Relaxed structures: LiCa2AgBr6

A uniaxial stress strained LiCa2AgBr6 along [1-100]. Positive strain is tensile. The atoms and the rest of the lattice relaxed, so that the only stress is the imposed one.

LiCa2AgBr6 (R3), relaxed in HSE06 (our DFT code):
{"group": "R3", "cell": {"a": 7.184, "c": 19.695}, "sites": [["Ag", "3a", 0, 0, 0.4987], ["Br", "9b", 0.0029, 0.6963, 0.098], ["Br", "9b", 0.0064, 0.3562, 0.2675], ["Ca", "3a", 0, 0, 0.1964], ["Ca", "3a", 0, 0, 0.6926], ["Li", "3a", 0, 0, 0.0018]]}

LiCa2AgBr6 (R3), relaxed in PBEsol+D3 (SIESTA):
{"group": "R3", "cell": {"a": 6.965, "c": 19.141}, "sites": [["Ag", "3a", 0, 0, 0.5054], ["Br", "9b", 0.0148, 0.6996, 0.0956], ["Br", "9b", 0.0282, 0.3366, 0.5988], ["Ca", "3a", 0, 0, 0.197], ["Ca", "3a", 0, 0, 0.6932], ["Li", "3a", 0, 0, 0.0074]]}

LiCa2AgBr6 (R3), +1.5% uniaxial strain along [1-100], relaxed in HSE06 (our DFT code):
10
Lattice="-2.0952 3.5678 -6.528 4.2225 -0.0039 -6.5404 -2.0941 -3.5738 -6.5316" pbc="T T T"
Ca 0.034 0.004 -15.741
Li 2.111 -3.575 -13.049
Br 2.112 -1.387 -11.162
Br -2.269 -1.076 -11.129
Br 0.213 2.463 -11.136
Ag 0.009 -0.026 -9.849
Br -0.083 -2.282 -7.834
Br 2.07 1.044 -7.815
Br -1.941 1.219 -7.814
Ca 0.022 -0.006 -6.017

LiCa2AgBr6 (R3), +1.5% uniaxial strain along [1-100], relaxed in PBEsol (our DFT code):
10
Lattice="-2.0532 3.4985 -6.4166 4.1379 -0.0031 -6.4284 -2.0531 -3.5045 -6.4199" pbc="T T T"
Li 0.019 -0.007 -19.175
Ca 0.032 0.006 -15.49
Br 2.017 -1.336 -10.992
Br -2.183 -1.02 -10.962
Br 0.218 2.365 -10.97
Ag 0.01 -0.021 -9.571
Br -0.117 -2.25 -7.724
Br 2.047 0.998 -7.712
Br -1.889 1.222 -7.711
Ca 0.021 -0.007 -5.921

LiCa2AgBr6 (R3), +1.5% uniaxial strain along [1-100], relaxed in r2SCAN (our DFT code):
10
Lattice="-2.0814 3.5481 -6.5188 4.1922 -0.0014 -6.5289 -2.0811 -3.5503 -6.5201" pbc="T T T"
Li 0.015 0 -19.527
Ca 0.03 0.008 -15.74
Br 2.081 -1.353 -11.146
Br -2.229 -1.064 -11.118
Br 0.199 2.431 -11.128
Ag 0.008 -0.018 -9.764
Br -0.09 -2.281 -7.828
Br 2.064 1.042 -7.815
Br -1.935 1.22 -7.814
Ca 0.02 -0.005 -6.018

LiCa2AgBr6 (R3), +3% uniaxial strain along [1-100], relaxed in HSE06 (our DFT code):
10
Lattice="-2.1149 3.5407 -6.4929 4.2958 -0.009 -6.5192 -2.1146 -3.5583 -6.5026" pbc="T T T"
Ca 0.07 0.002 -15.662
Br 2.169 -1.381 -11.131
Br -2.296 -1.078 -11.064
Br 0.239 2.44 -11.074
Ag 0.018 -0.058 -9.83
Br -0.061 -2.273 -7.815
Br 2.106 1.031 -7.771
Br -1.952 1.205 -7.77
Li 4.258 -0.004 -6.504
Ca 0.042 -0.013 -5.986

LiCa2AgBr6 (R3), +3% uniaxial strain along [1-100], relaxed in PBEsol (our DFT code):
10
Lattice="-2.0718 3.4735 -6.3779 4.2105 -0.0068 -6.4033 -2.0723 -3.4878 -6.3856" pbc="T T T"
Li 0.04 -0.018 -19.087
Ca 0.066 0.01 -15.4
Br 2.071 -1.323 -10.951
Br -2.21 -1.016 -10.89
Br 0.249 2.349 -10.905
Ag 0.022 -0.044 -9.541
Br -0.098 -2.246 -7.695
Br 2.079 0.983 -7.667
Br -1.894 1.204 -7.666
Ca 0.041 -0.014 -5.883

LiCa2AgBr6 (R3), +3% uniaxial strain along [1-100], relaxed in r2SCAN (our DFT code):
10
Lattice="-2.1023 3.5262 -6.4828 4.264 -0.0032 -6.5038 -2.1022 -3.5323 -6.4862" pbc="T T T"
Ca 0.062 0.015 -15.653
Br 2.134 -1.338 -11.105
Br 0.227 2.418 -11.067
Br -2.258 -1.059 -11.047
Ag 0.016 -0.038 -9.735
Br -0.072 -2.275 -7.798
Br 2.095 1.031 -7.771
Br -1.943 1.206 -7.771
Li 4.232 0.004 -6.474
Ca 0.039 -0.01 -5.981

LiCa2AgBr6 (R3), +4.5% uniaxial strain along [1-100], relaxed in HSE06 (our DFT code):
10
Lattice="-2.1311 3.5051 -6.4584 4.3713 -0.02 -6.5052 -2.1341 -3.5505 -6.4823" pbc="T T T"
Ca 0.115 -0.017 -15.595
Br 2.234 -1.39 -11.117
Br -2.321 -1.097 -11.009
Br 0.266 2.402 -11.009
Ag 0.033 -0.115 -9.84
Br -0.03 -2.263 -7.812
Br 2.153 1.015 -7.726
Br -1.967 1.19 -7.725
Li 4.303 -0.017 -6.486
Ca 0.065 -0.025 -5.966

LiCa2AgBr6 (R3), +4.5% uniaxial strain along [1-100], relaxed in PBEsol (our DFT code):
10
Lattice="-2.0902 3.4451 -6.3402 4.283 -0.0121 -6.3806 -2.0919 -3.4726 -6.3546" pbc="T T T"
Ca 0.102 0.008 -15.316
Li 2.147 -3.48 -12.664
Br 2.125 -1.314 -10.917
Br -2.237 -1.018 -10.822
Br 0.279 2.327 -10.842
Ag 0.033 -0.072 -9.516
Br -0.078 -2.244 -7.669
Br 2.113 0.967 -7.624
Br -1.9 1.185 -7.624
Ca 0.061 -0.023 -5.848

LiCa2AgBr6 (R3), +4.5% uniaxial strain along [1-100], relaxed in r2SCAN (our DFT code):
10
Lattice="-2.1211 3.5007 -6.4482 4.3371 -0.0059 -6.4828 -2.1226 -3.5153 -6.4557" pbc="T T T"
Ca 0.098 0.017 -15.575
Br 2.19 -1.328 -11.074
Br -2.284 -1.057 -10.981
Br 0.256 2.4 -11.008
Ag 0.028 -0.063 -9.713
Br -0.05 -2.268 -7.775
Br 2.128 1.02 -7.73
Br -1.952 1.193 -7.73
Li 4.286 0.005 -6.461
Ca 0.058 -0.017 -5.949

LiCa2AgBr6 (R3), +4.5% uniaxial strain along [1-100], relaxed in PBEsol+D3 (SIESTA):
10
Lattice="-2.0614 3.4073 -6.2465 4.2411 -0.0122 -6.2921 -2.062 -3.4329 -6.2603" pbc="T T T"
Li 0.073 -0.032 -18.693
Ca 0.111 0.031 -15.038
Br 2.093 -1.285 -10.782
Br -2.219 -0.987 -10.677
Br 0.316 2.297 -10.709
Ag 0.034 -0.089 -9.378
Br -0.124 -2.252 -7.552
Br 2.127 0.921 -7.549
Br -1.842 1.213 -7.541
Ca 0.081 -0.026 -5.737

LiCa2AgBr6 (R3), +4.5% uniaxial strain along [1-100], other dimensions held, relaxed in HSE06 (our DFT code):
10
Lattice="-2.168 3.5933 -6.5628 4.3359 0 -6.5628 -2.168 -3.5933 -6.5628" pbc="T T T"
Ca 0.023 0.021 -15.792
Br 2.191 -1.398 -11.198
Br -2.368 -1.097 -11.139
Br 0.189 2.498 -11.137
Ag -0.014 -0.063 -10.022
Br -0.061 -2.257 -7.885
Br 2.1 1.082 -7.804
Br -2.021 1.209 -7.81
Li 4.272 0.01 -6.614
Ca 0.025 -0.003 -6.036

LiCa2AgBr6 (R3), +4.5% uniaxial strain along [1-100], other dimensions held, relaxed in PBEsol (our DFT code):
10
Lattice="-2.1247 3.5216 -6.4563 4.2493 0 -6.4563 -2.1247 -3.5216 -6.4563" pbc="T T T"
Ca 0.019 0.022 -15.568
Br 2.077 -1.337 -11.042
Br -2.282 -1.022 -11.005
Br 0.209 2.402 -11.003
Ag -0.018 -0.03 -9.668
Br -0.097 -2.236 -7.779
Br 2.055 1.018 -7.736
Br -1.946 1.189 -7.741
Li 4.21 0.004 -6.41
Ca 0.023 -0.009 -5.937

LiCa2AgBr6 (R3), +4.5% uniaxial strain along [1-100], other dimensions held, relaxed in r2SCAN (our DFT code):
10
Lattice="-2.153 3.5685 -6.5556 4.306 0 -6.5556 -2.153 -3.5685 -6.5556" pbc="T T T"
Ca 0.02 0.02 -15.812
Br 2.147 -1.357 -11.193
Br 0.19 2.464 -11.156
Br -2.325 -1.078 -11.147
Ag -0.019 -0.035 -9.868
Br -0.068 -2.269 -7.876
Br 2.077 1.063 -7.832
Br -1.995 1.192 -7.84
Li 4.255 0.009 -6.575
Ca 0.023 -0.008 -6.031
